Relaxed structures: La5As4Sb

In La5As4Sb, every As atom was replaced by P or Bi. Each began in the structure of La5As4Sb, and the atoms and the lattice relaxed within its symmetry.

La5As4Sb (Immm), relaxed in PBEsol (VASP):
{"group": "Immm", "cell": {"a": 4.36, "b": 6.189, "c": 21.869}, "sites": [["As", "4j", 0, 0.5, 0.2026], ["As", "4j", 0, 0.5, 0.3996], ["La", "2a", 0, 0, 0], ["La", "4i", 0, 0, 0.199], ["La", "4i", 0, 0, 0.3936], ["Sb", "2d", 0, 0.5, 0]]}

La5P4Sb (Immm), relaxed in PBEsol (VASP):
{"group": "Immm", "cell": {"a": 4.273, "b": 6.091, "c": 21.522}, "sites": [["La", "2a", 0, 0, 0], ["La", "4i", 0, 0, 0.1985], ["La", "4i", 0, 0, 0.3909], ["P", "4j", 0, 0.5, 0.2035], ["P", "4j", 0, 0.5, 0.3992], ["Sb", "2d", 0, 0.5, 0]]}

La5Bi4Sb (Immm), relaxed in PBEsol (VASP):
{"group": "Immm", "cell": {"a": 4.622, "b": 6.533, "c": 23.09}, "sites": [["Bi", "4j", 0, 0.5, 0.1991], ["Bi", "4j", 0, 0.5, 0.4], ["La", "2a", 0, 0, 0], ["La", "4i", 0, 0, 0.2003], ["La", "4i", 0, 0, 0.402], ["Sb", "2d", 0, 0.5, 0]]}

La5P4Sb (Immm), held on the lattice of La5As4Sb, relaxed in r2SCAN (VASP):
{"group": "Immm", "cell": {"a": 4.425, "b": 6.284, "c": 22.187}, "sites": [["La", "2a", 0, 0, 0], ["La", "4i", 0, 0, 0.1987], ["La", "4i", 0, 0, 0.3913], ["P", "4j", 0, 0.5, 0.2028], ["P", "4j", 0, 0.5, 0.398], ["Sb", "2d", 0, 0.5, 0]]}

La5P4Sb (Immm), held on the lattice of La5As4Sb, relaxed in PBEsol (VASP):
{"group": "Immm", "cell": {"a": 4.36, "b": 6.189, "c": 21.869}, "sites": [["La", "2a", 0, 0, 0], ["La", "4i", 0, 0, 0.1987], ["La", "4i", 0, 0, 0.391], ["P", "4j", 0, 0.5, 0.2032], ["P", "4j", 0, 0.5, 0.3986], ["Sb", "2d", 0, 0.5, 0]]}
